Relaxed structures: LiCdPSe4

In LiCdPSe4, every Se atom was replaced by S or Te. Each began in the structure of LiCdPSe4, and the atoms and the lattice relaxed within its symmetry.

LiCdPSe4 (I-4), relaxed in WC (GPAW):
{"group": "I-4", "cell": {"a": 6.195, "c": 9.628}, "sites": [["Cd", "2b", 0, 0, 0.5], ["Li", "2a", 0, 0, 0], ["P", "2d", 0, 0.5, 0.75], ["Se", "8g", 0.2177, 0.2709, 0.859]]}

LiCdPSe4 (I-4), relaxed in BEEF-vdW (VASP):
{"group": "I-4", "cell": {"a": 6.306, "c": 9.96}, "sites": [["Cd", "2b", 0, 0, 0.5], ["Li", "2a", 0, 0, 0], ["P", "2d", 0, 0.5, 0.75], ["Se", "8g", 0.2094, 0.2718, 0.8605]]}

LiCdPSe4 (I-4), relaxed in optB88-vdW (CP2K):
{"group": "I-4", "cell": {"a": 6.203, "c": 9.896}, "sites": [["Cd", "2b", 0, 0, 0.5], ["Li", "2a", 0, 0, 0], ["P", "2d", 0, 0.5, 0.75], ["Se", "8g", 0.2177, 0.2628, 0.8574]]}

LiCdPS4 (I-4), relaxed in r2SCAN (our DFT code):
{"group": "I-4", "cell": {"a": 6.004, "c": 9.155}, "sites": [["Cd", "2b", 0, 0, 0.5], ["Li", "2a", 0, 0, 0], ["P", "2d", 0, 0.5, 0.75], ["S", "8g", 0.2001, 0.284, 0.8632]]}

LiCdPS4 (I-4), relaxed in WC (GPAW):
{"group": "I-4", "cell": {"a": 5.951, "c": 9.12}, "sites": [["Cd", "2b", 0, 0, 0.5], ["Li", "2a", 0, 0, 0], ["P", "2d", 0, 0.5, 0.75], ["S", "8g", 0.206, 0.2814, 0.8614]]}

LiCdPS4 (I-4), relaxed in BEEF-vdW (VASP):
{"group": "I-4", "cell": {"a": 6.01, "c": 9.394}, "sites": [["Cd", "2b", 0, 0, 0.5], ["Li", "2a", 0, 0, 0], ["P", "2d", 0, 0.5, 0.75], ["S", "8g", 0.1976, 0.2813, 0.8616]]}

LiCdPS4 (I-4), relaxed in optB88-vdW (CP2K):
{"group": "I-4", "cell": {"a": 5.952, "c": 9.296}, "sites": [["Cd", "2b", 0, 0, 0.5], ["Li", "2a", 0, 0, 0], ["P", "2d", 0, 0.5, 0.75], ["S", "8g", 0.2045, 0.2747, 0.859]]}

LiCdPTe4 (I-4), relaxed in PBEsol (our DFT code):
{"group": "I-4", "cell": {"a": 6.616, "c": 10.322}, "sites": [["Cd", "2b", 0, 0, 0.5], ["Li", "2a", 0, 0, 0], ["P", "2d", 0, 0.5, 0.75], ["Te", "8g", 0.2299, 0.2606, 0.8583]]}

LiCdPTe4 (I-4), relaxed in WC (GPAW):
{"group": "I-4", "cell": {"a": 6.62, "c": 10.286}, "sites": [["Cd", "2b", 0, 0, 0.5], ["Li", "2a", 0, 0, 0], ["P", "2d", 0, 0.5, 0.75], ["Te", "8g", 0.2317, 0.261, 0.8575]]}

LiCdPTe4 (I-4), relaxed in BEEF-vdW (VASP):
{"group": "I-4", "cell": {"a": 6.773, "c": 10.776}, "sites": [["Cd", "2b", 0, 0, 0.5], ["Li", "2a", 0, 0, 0], ["P", "2d", 0, 0.5, 0.75], ["Te", "8g", 0.2219, 0.264, 0.8607]]}

LiCdPTe4 (I-4), relaxed in optB88-vdW (CP2K):
{"group": "I-4", "cell": {"a": 6.609, "c": 10.79}, "sites": [["Cd", "2b", 0, 0, 0.5], ["Li", "2a", 0, 0, 0], ["P", "2d", 0, 0.5, 0.75], ["Te", "8g", 0.2319, 0.2511, 0.8583]]}

LiCdPS4 (I-4), held on the lattice of LiCdPSe4, relaxed in r2SCAN (our DFT code):
{"group": "I-4", "cell": {"a": 6.272, "c": 9.682}, "sites": [["Cd", "2b", 0, 0, 0.5], ["Li", "2a", 0, 0, 0], ["P", "2d", 0, 0.5, 0.75], ["S", "8g", 0.1965, 0.6968, 0.6357]]}

LiCdPS4 (I-4), held on the lattice of LiCdPSe4, relaxed in PBEsol (our DFT code):
{"group": "I-4", "cell": {"a": 6.176, "c": 9.631}, "sites": [["Cd", "2b", 0, 0, 0.5], ["Li", "2a", 0, 0, 0], ["P", "2d", 0, 0.5, 0.75], ["S", "8g", 0.2009, 0.701, 0.6365]]}

LiCdPS4 (I-4), held on the lattice of LiCdPSe4, relaxed in WC (GPAW):
{"group": "I-4", "cell": {"a": 6.196, "c": 9.625}, "sites": [["Cd", "2b", 0, 0, 0.5], ["Li", "2a", 0, 0, 0], ["P", "2d", 0, 0.5, 0.75], ["S", "8g", 0.1997, 0.7018, 0.6365]]}

LiCdPS4 (I-4), held on the lattice of LiCdPSe4, relaxed in BEEF-vdW (VASP):
{"group": "I-4", "cell": {"a": 6.305, "c": 9.966}, "sites": [["Cd", "2b", 0, 0, 0.5], ["Li", "2a", 0, 0, 0], ["P", "2d", 0, 0.5, 0.75], ["S", "8g", 0.193, 0.3005, 0.8624]]}

LiCdPS4 (I-4), held on the lattice of LiCdPSe4, relaxed in optB88-vdW (CP2K):
{"group": "I-4", "cell": {"a": 6.203, "c": 9.895}, "sites": [["Cd", "2b", 0, 0, 0.5], ["Li", "2a", 0, 0, 0], ["P", "2d", 0, 0.5, 0.75], ["S", "8g", 0.1998, 0.2937, 0.8609]]}
